Relaxed structures: CoNiGeSi

Films of CoNiGeSi with (010) faces were cut to different thicknesses. Each has the bulk's composition, and bare surfaces. Indices refer to the conventional cell of the ordered crystal (P21/m). The in-plane lattice was held at the bulk's, and all atoms relaxed.

CoNiGeSi (P21/m), relaxed in PBE (VASP):
{"group": "P2_1/m", "cell": {"a": 5.296, "b": 3.249, "c": 5.916, "beta": 90.21}, "sites": [["Co", "2e", 0.0007, 0.75, 0.2052], ["Ge", "2e", 0.302, 0.75, 0.9205], ["Ni", "2e", 0.4911, 0.75, 0.3173], ["Si", "2e", 0.1759, 0.25, 0.4295]]}

The (010) surface of CoNiGeSi (P21/m), 4.9 Å film, relaxed in PBE (VASP):
12
Lattice="5.9158 0.0009 0 -0.0206 5.2959 0 0 0 16.2392" pbc="T T F"
Ge 0.351 3.687 6.473
Ni 4.06 2.719 6.597
Co 4.678 0.03 6.688
Si 2.657 0.932 6.675
Ge 5.494 1.644 8.12
Ni 1.813 2.594 8.12
Si 3.33 4.273 8.12
Co 1.173 5.26 8.12
Co 4.678 0.03 9.552
Si 2.657 0.932 9.564
Ni 4.06 2.719 9.642
Ge 0.351 3.687 9.766

The (010) surface of CoNiGeSi (P21/m), 6.5 Å film, relaxed in PBE (VASP):
16
Lattice="5.9158 0.0009 0 -0.0206 5.2959 0 0 0 17.8588" pbc="T T F"
Ge 0.392 3.691 6.435
Ni 4.101 2.737 6.644
Co 4.726 0.024 6.726
Si 2.718 0.936 6.689
Ni 1.848 2.606 8.026
Si 3.358 4.303 8.147
Co 1.206 5.279 8.089
Ge 5.49 1.633 8.16
Si 2.537 0.994 9.712
Ge 0.406 3.664 9.699
Co 4.69 0.018 9.77
Ni 4.048 2.69 9.833
Co 1.169 5.273 11.133
Ni 1.794 2.56 11.215
Si 3.177 4.361 11.17
Ge 5.503 1.606 11.424

The (010) surface of CoNiGeSi (P21/m), 8.1 Å film, relaxed in PBE (VASP):
20
Lattice="5.9158 0.0009 0 -0.0206 5.2959 0 0 0 19.4785" pbc="T T F"
Ge 0.338 3.679 6.451
Co 4.701 0.032 6.737
Si 2.688 0.94 6.668
Ni 4.076 2.726 6.69
Co 1.181 5.271 8.027
Ni 1.826 2.598 8.062
Ge 5.505 1.631 8.153
Si 3.317 4.32 8.152
Si 2.475 0.918 9.739
Ni 3.991 2.666 9.739
Ge 0.47 3.722 9.739
Co 4.665 5.294 9.739
Ge 5.505 1.631 11.325
Si 3.317 4.32 11.327
Ni 1.826 2.598 11.416
Co 1.181 5.271 11.452
Co 4.701 0.032 12.742
Si 2.688 0.94 12.81
Ni 4.076 2.726 12.789
Ge 0.338 3.679 13.027

The (010) surface of CoNiGeSi (P21/m), 9.7 Å film, relaxed in PBE (VASP):
24
Lattice="5.9158 0.0009 0 -0.0206 5.2959 0 0 0 21.0981" pbc="T T F"
Ge 0.364 3.696 6.427
Ni 4.098 2.747 6.645
Co 4.724 0.041 6.735
Si 2.719 0.95 6.663
Co 1.198 5.289 8.004
Ge 5.512 1.659 8.14
Ni 1.842 2.6 8.06
Si 3.328 4.313 8.13
Co 4.699 0.004 9.676
Si 2.498 0.92 9.731
Ge 0.481 3.734 9.719
Ni 4.022 2.684 9.769
Ni 1.873 2.613 11.329
Ge 5.414 1.563 11.379
Si 3.397 4.377 11.367
Co 1.196 5.293 11.422
Si 2.567 0.984 12.968
Ni 4.053 2.696 13.038
Ge 0.383 3.638 12.958
Co 4.697 0.008 13.094
Si 3.176 4.347 14.435
Co 1.171 5.256 14.363
Ni 1.797 2.55 14.453
Ge 5.532 1.601 14.671
